Monoclinic YLuO4 from first principles

This crystal was derived from YO2 (C2/m) by replacing 50% of the Y by Lu in an ordered pattern.

Method
The geometry is from r2SCAN (our DFT code, 500 eV cutoff) under symmetry constraints. Single-point runs followed with the hybrid HSE06 (VASP) and the hybrid PBEsol0+SOC (our DFT code). Values from PBEsol (our DFT code) follow a separate relaxation.

Computing times, on virtual CPUs of a shared AMD EPYC server
Method | k-points | One run
r2SCAN (our DFT code) | 7×4×7 | 80 s on 1 CPU
PBEsol (our DFT code) | 7×4×7 | 55 s on 1 CPU
r2SCAN+D3(BJ)-ATM (our DFT code) | 7×4×7 | 37 s on 1 CPU
mTASK (VASP) | 7×4×7 | not given
PBEsol0+SOC (our DFT code) | 4×2×4 | 3.3 min on 4 CPUs
HSE06 (VASP) | 4×2×4 | not given
One run is the wall time to compute the 12-atom cell from scratch, at fixed geometry with those k-points, plus any analysis of its bands, orbitals and charges, which differs between methods.

PBEsol0 is a global hybrid on PBEsol.

Structure
Monoclinic, C2/m (No. 12), with a = 13.321 Å, b = 3.653 Å, c = 6.757 Å, β = 114.2°
O 4i (0.3225, 0, 0.465), 4i (0.1767, 0, 0.027), 4i (0.5222, 0, 0.119), 4i (0.0293, 0, 0.620)
Lu 4i (0.3620, 0, 0.182)
Y 4i (0.1335, 0, 0.318)

Y has 7 O at 2.26 to 2.39 Å; Lu has 7 O at 2.18 to 2.38 Å.

Properties
Property | Method and value
Band gap (eV) | r2SCAN gives 4.41, HSE06 gives 5.90, PBEsol gives 3.76, PBEsol0+SOC gives 6.51
Formation energy (eV/atom) | r2SCAN gives −3.222, PBEsol gives −3.033
Volume per atom (Å³) | r2SCAN gives 12.50, PBEsol gives 12.30
Mean static permittivity | r2SCAN gives 11.0, PBEsol gives 11.4
Bulk modulus (GPa) | PBEsol gives 163
Mean electronic permittivity | r2SCAN gives 3.92, PBEsol gives 4.29
Shear modulus (GPa) | PBEsol gives 67
Debye temperature from elasticity (K) | PBEsol gives 435

In r2SCAN the gap is direct in this ordered cell; the valence edge is mainly O p.

Stability
At 0 K, r2SCAN finds no imaginary vibration at the zone centre.